Relaxed structures: NbWS2Se2

In NbWS2Se2, a fraction x of the W atoms was replaced by Mo. Every composition used one cell of 12 atoms with 2 of these sites, and the atoms and the lattice relaxed.

NbWS2Se2 (Pm), relaxed in rev-vdW-DF2 (CP2K):
{"group": "Pm", "cell": {"a": 5.762, "b": 3.326, "c": 12.624, "beta": 90.65}, "sites": [["Nb", "1a", 0.3134, 0, 0.2477], ["Nb", "1a", 0.6724, 0, 0.7463], ["S", "1a", 0.33, 0, 0.6252], ["S", "1a", 0.3369, 0, 0.8677], ["S", "1b", 0.1538, 0.5, 0.1248], ["S", "1b", 0.8431, 0.5, 0.6267], ["Se", "1a", 0.6601, 0, 0.1159], ["Se", "1a", 0.6669, 0, 0.3795], ["Se", "1b", 0.1603, 0.5, 0.3884], ["Se", "1b", 0.8487, 0.5, 0.8837], ["W", "1b", 0.1744, 0.5, 0.7465], ["W", "1b", 0.84, 0.5, 0.2476]]}

Nb2MoWS4Se4 (Pm), relaxed in rVV10 (our DFT code):
{"group": "Pm", "cell": {"a": 5.835, "b": 3.372, "c": 12.667, "beta": 90.65}, "sites": [["Mo", "1b", 0.1751, 0.5, 0.7464], ["Nb", "1a", 0.3125, 0, 0.2478], ["Nb", "1a", 0.672, 0, 0.7459], ["S", "1a", 0.3312, 0, 0.6251], ["S", "1a", 0.3385, 0, 0.8677], ["S", "1b", 0.1541, 0.5, 0.1247], ["S", "1b", 0.8417, 0.5, 0.6269], ["Se", "1a", 0.6598, 0, 0.1161], ["Se", "1a", 0.6663, 0, 0.3795], ["Se", "1b", 0.1604, 0.5, 0.3887], ["Se", "1b", 0.8483, 0.5, 0.8833], ["W", "1b", 0.8401, 0.5, 0.2478]]}

Nb2MoWS4Se4 (Pm), relaxed in rev-vdW-DF2 (CP2K):
{"group": "Pm", "cell": {"a": 5.764, "b": 3.33, "c": 12.581, "beta": 90.63}, "sites": [["Mo", "1b", 0.1749, 0.5, 0.7464], ["Nb", "1a", 0.3134, 0, 0.2478], ["Nb", "1a", 0.671, 0, 0.746], ["S", "1a", 0.3309, 0, 0.6248], ["S", "1a", 0.3378, 0, 0.8681], ["S", "1b", 0.1542, 0.5, 0.1245], ["S", "1b", 0.8412, 0.5, 0.6266], ["Se", "1a", 0.6605, 0, 0.1156], ["Se", "1a", 0.6672, 0, 0.3799], ["Se", "1b", 0.1605, 0.5, 0.389], ["Se", "1b", 0.8478, 0.5, 0.8836], ["W", "1b", 0.8405, 0.5, 0.2477]]}

NbMoS2Se2 (Pm), relaxed in r2SCAN+D3(BJ) (our DFT code):
{"group": "Pm", "cell": {"a": 5.757, "b": 3.326, "c": 12.533, "beta": 90.53}, "sites": [["Mo", "1b", 0.1739, 0.5, 0.7465], ["Mo", "1b", 0.8369, 0.5, 0.248], ["Nb", "1a", 0.3158, 0, 0.2476], ["Nb", "1a", 0.672, 0, 0.7462], ["S", "1a", 0.331, 0, 0.6259], ["S", "1a", 0.337, 0, 0.8672], ["S", "1b", 0.1555, 0.5, 0.1264], ["S", "1b", 0.8419, 0.5, 0.6272], ["Se", "1a", 0.6621, 0, 0.1173], ["Se", "1a", 0.6667, 0, 0.3787], ["Se", "1b", 0.1598, 0.5, 0.3866], ["Se", "1b", 0.8473, 0.5, 0.8823]]}

NbMoS2Se2 (Pm), relaxed in rVV10 (our DFT code):
{"group": "Pm", "cell": {"a": 5.836, "b": 3.372, "c": 12.649, "beta": 90.77}, "sites": [["Mo", "1b", 0.1756, 0.5, 0.7464], ["Mo", "1b", 0.8351, 0.5, 0.2478], ["Nb", "1a", 0.3154, 0, 0.2474], ["Nb", "1a", 0.6723, 0, 0.746], ["S", "1a", 0.3312, 0, 0.6249], ["S", "1a", 0.3394, 0, 0.8679], ["S", "1b", 0.1536, 0.5, 0.1259], ["S", "1b", 0.8416, 0.5, 0.6268], ["Se", "1a", 0.6595, 0, 0.1154], ["Se", "1a", 0.6665, 0, 0.3802], ["Se", "1b", 0.1602, 0.5, 0.3878], ["Se", "1b", 0.8496, 0.5, 0.8836]]}

NbMoS2Se2 (Pm), relaxed in rev-vdW-DF2 (CP2K):
{"group": "Pm", "cell": {"a": 5.764, "b": 3.33, "c": 12.56, "beta": 90.74}, "sites": [["Mo", "1b", 0.1757, 0.5, 0.7464], ["Mo", "1b", 0.8355, 0.5, 0.2477], ["Nb", "1a", 0.3159, 0, 0.2473], ["Nb", "1a", 0.6715, 0, 0.746], ["S", "1a", 0.3311, 0, 0.6246], ["S", "1a", 0.3388, 0, 0.8684], ["S", "1b", 0.154, 0.5, 0.1254], ["S", "1b", 0.8413, 0.5, 0.6265], ["Se", "1a", 0.6598, 0, 0.1148], ["Se", "1a", 0.6669, 0, 0.3807], ["Se", "1b", 0.1603, 0.5, 0.3882], ["Se", "1b", 0.8491, 0.5, 0.884]]}
